Relaxed structures: Nb2WCN2

One point defect at a time was put into Nb2WCN2: C vacancy; Nb vacancy. The perfect cell has 24 atoms. Its lattice was held, and the atoms relaxed.

A neutral C vacancy in Nb2WCN2 (P-6m2), 24-atom cell, relaxed in r2SCAN:
{"group": "P-6m2", "cell": {"a": 5.888, "c": 8.654}, "sites": [["C", "3k", 0.1668, 0.3337, 0.5], ["N", "2i", "2/3", "1/3", 0.1551], ["N", "6n", 0.1662, 0.3324, 0.1541], ["Nb", "2h", "1/3", "2/3", 0.3347], ["Nb", "6n", 0.3311, 0.1656, 0.3321], ["W", "1c", "1/3", "2/3", 0], ["W", "3j", 0.3336, 0.1668, 0]]}

A neutral C vacancy in Nb2WCN2 (P-6m2), 24-atom cell, relaxed in PBEsol:
{"group": "P-6m2", "cell": {"a": 5.858, "c": 8.574}, "sites": [["C", "3k", 0.1666, 0.3333, 0.5], ["N", "2i", "2/3", "1/3", 0.1576], ["N", "6n", 0.1661, 0.3321, 0.156], ["Nb", "2h", "1/3", "2/3", 0.3339], ["Nb", "6n", 0.3312, 0.1656, 0.3319], ["W", "1c", "1/3", "2/3", 0], ["W", "3j", 0.3337, 0.1669, 0]]}

A neutral Nb vacancy in Nb2WCN2 (P-6m2), 24-atom cell, relaxed in r2SCAN:
{"group": "P3m1", "cell": {"a": 5.888, "c": 8.654}, "sites": [["C", "1c", "2/3", "1/3", 0.4987], ["C", "3d", 0.1562, 0.3124, 0.5016], ["N", "1c", "2/3", "1/3", 0.1587], ["N", "1c", "2/3", "1/3", 0.8508], ["N", "3d", 0.1615, 0.3231, 0.1497], ["N", "3d", 0.1679, 0.3359, 0.8482], ["Nb", "1b", "1/3", "2/3", 0.6387], ["Nb", "3d", 0.3236, 0.1618, 0.3378], ["Nb", "3d", 0.3318, 0.1659, 0.6664], ["W", "1b", "1/3", "2/3", 0.0065], ["W", "3d", 0.3296, 0.1648, 0.0004]]}

A neutral Nb vacancy in Nb2WCN2 (P-6m2), 24-atom cell, relaxed in PBEsol:
{"group": "P3m1", "cell": {"a": 5.858, "c": 8.574}, "sites": [["C", "1c", "2/3", "1/3", 0.499], ["C", "3d", 0.1558, 0.3115, 0.5018], ["N", "1c", "2/3", "1/3", 0.1596], ["N", "1c", "2/3", "1/3", 0.8493], ["N", "3d", 0.1616, 0.3231, 0.1508], ["N", "3d", 0.1683, 0.3366, 0.8463], ["Nb", "1b", "1/3", "2/3", 0.6417], ["Nb", "3d", 0.3246, 0.1623, 0.3369], ["Nb", "3d", 0.332, 0.166, 0.667], ["W", "1b", "1/3", "2/3", 0.0068], ["W", "3d", 0.3298, 0.1649, 0.0002]]}
